CuZnVO4 (P4122)

The starting structure is that of LiZnNbO4 (P4122), with Nb replaced by V, and Li replaced by Cu.

Method
VASP relaxed the atoms and the lattice in PBE+U, with PBE PAW potentials (O, V_pv, Cu, Zn), a 520 eV cutoff, Gaussian smearing of 0.05 eV, U = 3.25 eV on V d and 4×4×3 k-points along the computed cell's own vectors. r2SCAN was run once at that geometry, with no U, from the same starting spins. The spins are collinear and spin–orbit coupling is left out, so no moment has an orbital part. An atom's moment is the part within a sphere round it, so the atoms' moments needn't add up to the cell's. In a test, such moments on V to Ni lay typically 0.2 to 0.4 μB from measured ordered moments. In a test, a search of spin orders like the one below ended with antiparallel spins for three in four known antiferromagnets, and with parallel ones for seven in eight ferromagnets.

Computing times, on virtual CPUs of a shared Intel Xeon server
Method | k-points | Work | Runs | Total CPU time
PBE+U (VASP) | 4×4×3 | 1 cell of 28 atoms, relaxed | 14 | 22 h
r2SCAN (VASP) | 4×4×3 | 1 cell of 28 atoms, fixed geometry | 1 | 2 h
A total includes any relaxation, mostly from another method's geometry, and further runs for band edges, spin states, other properties or references, whose cells and meshes can differ.

A machine-learned potential finds that the relaxed structure, once disturbed, distorts and gains about 7 meV per atom or more. In a metal, r2SCAN tends to overstate moments. The PBE+U formation energy is against the pure elements, each relaxed by the same method but with no U on V. It includes the fitted corrections of Wang et al. (2021) that the Materials Project uses: −0.687 eV for each O and −1.700 eV for each V. In a test on known compounds, such values lay typically 0.05 eV per atom from measured enthalpies, and over 0.18 in one case of ten. It doesn't show whether the crystal is stable against other compounds.

Structure
The crystal is tetragonal, P4122 (No. 91), with a = 5.988 Å, c = 8.532 Å. These and the sites are of the conventional cell, and the computed one has 28 atoms.

Element | Site | Position | Spin moment in PBE+U (μB) | Spin moment in r2SCAN (μB)
O | 8d | 0.0253, 0.2668, 0.2505 | −0.15 | −0.03
O | 8d | 0.2669, 0.5155, 0.0175 | −0.09 | 0.01
V | 4b | 1/2, 0.7579, 0 | 1.10 | 0.86
Cu | 4a | 0, 0.7572, 0 | −0.60 | 0.17
Zn | 4c | 0.7470, 0.2530, 0.1250 | 0.00 | 0.01

Results
Net spin moment of the 28-atom cell: PBE+U gives 0.00 μB, r2SCAN gives 4.16 μB
Formation energy: PBE+U gives −1.783 eV/atom
Volume: PBE+U gives 10.93 Å³ per atom

In PBE+U the state given has antiparallel spins that cancel, and no gap or one of under 0.1 eV. Its spins started with sizes of 3 μB on V and 1 μB on Cu. The crystal was first relaxed from a start with parallel spins, and two other patterns of signs were then tried at that geometry. The first state is the one given. The nearest other had antiparallel spins that cancel, and lay 214 meV per atom of Cu or V above it. An order that wasn't tried may lie lower. The relaxation kept the symmetry of the atoms and their starting spins. Any distortions of under 0.02 Å were then averaged out. r2SCAN reached another spin state than PBE+U did.